Relaxed structures: SiC

The amount of N in SiC was varied, by putting it in place of one C atom in cells of 54, 32 and 16 atoms. In each cell the atoms and the lattice relaxed.

N substituting for C in SiC (F-43m), 3.7% N, spin-polarized, relaxed in PBE (Quantum ESPRESSO):
{"group": "F-43m", "cell": {"a": 13.111}, "sites": [["C", "16e", 0.1666, 0.1666, 0.3334], ["C", "16e", 0.1667, 0.1667, 0.6667], ["C", "24f", 0, 0, 0.3334], ["C", "48h", 0.0004, 0.166, 0.834], ["N", "4a", 0, 0, 0], ["Si", "4d", 0.25, 0.25, 0.75], ["Si", "16e", 0.0832, 0.0832, 0.4168], ["Si", "16e", 0.0847, 0.0847, 0.0847], ["Si", "24g", 0.0838, 0.25, 0.25], ["Si", "48h", 0.0833, 0.0833, 0.7494]]}

N substituting for C in SiC (F-43m), 6.25% N, relaxed in PBE (Quantum ESPRESSO):
{"group": "I-43m", "cell": {"a": 8.732}, "sites": [["C", "6b", 0, 0, 0.5], ["C", "24g", 0.0005, 0.2489, 0.2489], ["N", "2a", 0, 0, 0], ["Si", "8c", 0.1268, 0.1268, 0.8732], ["Si", "24g", 0.1249, 0.3747, 0.6253]]}

N substituting for C in SiC (F-43m), 12.5% N, relaxed in PBE (Quantum ESPRESSO):
{"group": "F-43m", "cell": {"a": 8.715}, "sites": [["C", "4b", 0, 0, 0.5], ["C", "24g", 0.001, 0.25, 0.25], ["N", "4a", 0, 0, 0], ["Si", "16e", 0.1247, 0.1247, 0.3753], ["Si", "16e", 0.1278, 0.1278, 0.8722]]}
